Relaxed structures: Cu3V2O8

In Cu3V2O8, one Cu atom in 6 (site 1 of 2) was replaced by Mn, Ga or Bi. All runs used one cell of 26 atoms, in which the atoms and the lattice relaxed.

Mn substituting for Cu (site 1 of 2) in Cu3V2O8 (P21/c), 1 in 6, spin-polarized, not the ground state, relaxed in r2SCAN:
{"group": "P-1", "cell": {"a": 6.239, "b": 6.309, "c": 7.998, "alpha": 90.08, "beta": 90.69, "gamma": 110.89}, "sites": [["Cu", "1a", 0, 0, 0], ["Cu", "2i", 0.0969, 0.7311, 0.7456], ["Cu", "2i", 0.4013, 0.2716, 0.243], ["Mn", "1f", 0.5, 0, 0.5], ["O", "2i", 0.0448, 0.0257, 0.7613], ["O", "2i", 0.0924, 0.7673, 0.5038], ["O", "2i", 0.1371, 0.7665, 0.9916], ["O", "2i", 0.2296, 0.4973, 0.7229], ["O", "2i", 0.2649, 0.5001, 0.2262], ["O", "2i", 0.366, 0.2298, 0.4929], ["O", "2i", 0.426, 0.2471, 0.0034], ["O", "2i", 0.4624, 0.9833, 0.2649], ["V", "2i", 0.1377, 0.2483, 0.6181], ["V", "2i", 0.3568, 0.7473, 0.1184]]}

Mn substituting for Cu (site 1 of 2) in Cu3V2O8 (P21/c), 1 in 6, spin-polarized, not the ground state, relaxed in PBEsol:
{"group": "P-1", "cell": {"a": 6.23, "b": 6.284, "c": 7.978, "alpha": 90.03, "beta": 90.73, "gamma": 110.71}, "sites": [["Cu", "1a", 0, 0, 0], ["Cu", "2i", 0.0944, 0.7302, 0.745], ["Cu", "2i", 0.4042, 0.2721, 0.2433], ["Mn", "1f", 0.5, 0, 0.5], ["O", "2i", 0.0475, 0.0274, 0.7627], ["O", "2i", 0.0925, 0.7705, 0.505], ["O", "2i", 0.1339, 0.7649, 0.9906], ["O", "2i", 0.2296, 0.4994, 0.7216], ["O", "2i", 0.2643, 0.4974, 0.2253], ["O", "2i", 0.3691, 0.2308, 0.4925], ["O", "2i", 0.4276, 0.2463, 0.0049], ["O", "2i", 0.46, 0.981, 0.2662], ["V", "2i", 0.1393, 0.2481, 0.6173], ["V", "2i", 0.3549, 0.7471, 0.1181]]}

Ga substituting for Cu (site 1 of 2) in Cu3V2O8 (P21/c), 1 in 6, spin-polarized, not the ground state, relaxed in r2SCAN:
{"group": "P-1", "cell": {"a": 6.043, "b": 6.367, "c": 8.025, "alpha": 90.41, "beta": 90.98, "gamma": 111.78}, "sites": [["Cu", "1a", 0, 0, 0], ["Cu", "2i", 0.1013, 0.7352, 0.7457], ["Cu", "2i", 0.3997, 0.2741, 0.2436], ["Ga", "1f", 0.5, 0, 0.5], ["O", "2i", 0.0421, 0.0268, 0.7568], ["O", "2i", 0.128, 0.7792, 0.5044], ["O", "2i", 0.1341, 0.7655, 0.9915], ["O", "2i", 0.2212, 0.4918, 0.7235], ["O", "2i", 0.269, 0.5072, 0.2279], ["O", "2i", 0.3594, 0.235, 0.4917], ["O", "2i", 0.4155, 0.2451, 0.004], ["O", "2i", 0.4709, 0.9915, 0.2629], ["V", "2i", 0.1247, 0.2467, 0.6152], ["V", "2i", 0.3622, 0.751, 0.119]]}

Ga substituting for Cu (site 1 of 2) in Cu3V2O8 (P21/c), 1 in 6, spin-polarized, not the ground state, relaxed in PBEsol:
{"group": "P-1", "cell": {"a": 6.026, "b": 6.349, "c": 8.012, "alpha": 90.44, "beta": 90.9, "gamma": 111.73}, "sites": [["Cu", "1a", 0, 0, 0], ["Cu", "2i", 0.0986, 0.7345, 0.7453], ["Cu", "2i", 0.401, 0.2751, 0.2435], ["Ga", "1f", 0.5, 0, 0.5], ["O", "2i", 0.0447, 0.0289, 0.7576], ["O", "2i", 0.1294, 0.7815, 0.5051], ["O", "2i", 0.1313, 0.7643, 0.9906], ["O", "2i", 0.221, 0.4942, 0.7225], ["O", "2i", 0.2682, 0.5059, 0.2273], ["O", "2i", 0.3613, 0.2374, 0.4904], ["O", "2i", 0.4157, 0.2446, 0.0053], ["O", "2i", 0.4703, 0.9919, 0.262], ["V", "2i", 0.1252, 0.2472, 0.6144], ["V", "2i", 0.361, 0.7514, 0.1183]]}

Bi substituting for Cu (site 1 of 2) in Cu3V2O8 (P21/c), 1 in 6, spin-polarized, not the ground state, relaxed in r2SCAN:
{"group": "P-1", "cell": {"a": 6.349, "b": 6.453, "c": 8.227, "alpha": 89.09, "beta": 89.06, "gamma": 67.38}, "sites": [["Bi", "1g", 0, 0.5, 0.5], ["Cu", "1a", 0, 0, 0], ["Cu", "2i", 0.2595, 0.0943, 0.7424], ["Cu", "2i", 0.2811, 0.6139, 0.7677], ["O", "2i", 0.0153, 0.4361, 0.23], ["O", "2i", 0.0418, 0.9396, 0.2419], ["O", "2i", 0.2294, 0.1329, 0.9802], ["O", "2i", 0.235, 0.1009, 0.501], ["O", "2i", 0.2596, 0.6672, 0.5218], ["O", "2i", 0.2648, 0.563, 0.9958], ["O", "2i", 0.4825, 0.2318, 0.7167], ["O", "2i", 0.4961, 0.2497, 0.22], ["V", "2i", 0.2572, 0.3423, 0.1008], ["V", "2i", 0.2641, 0.8713, 0.3835]]}

Bi substituting for Cu (site 1 of 2) in Cu3V2O8 (P21/c), 1 in 6, spin-polarized, not the ground state, relaxed in PBEsol:
{"group": "P-1", "cell": {"a": 6.324, "b": 6.453, "c": 8.2, "alpha": 88.81, "beta": 89.08, "gamma": 67.49}, "sites": [["Bi", "1g", 0, 0.5, 0.5], ["Cu", "1a", 0, 0, 0], ["Cu", "2i", 0.2591, 0.0937, 0.7413], ["Cu", "2i", 0.2796, 0.6152, 0.7673], ["O", "2i", 0.0168, 0.4325, 0.2299], ["O", "2i", 0.044, 0.9359, 0.2405], ["O", "2i", 0.2292, 0.1314, 0.9796], ["O", "2i", 0.2331, 0.1011, 0.5009], ["O", "2i", 0.2612, 0.6658, 0.5237], ["O", "2i", 0.2661, 0.561, 0.9941], ["O", "2i", 0.4794, 0.2321, 0.7154], ["O", "2i", 0.4998, 0.247, 0.2194], ["V", "2i", 0.2584, 0.3398, 0.1001], ["V", "2i", 0.265, 0.8705, 0.384]]}
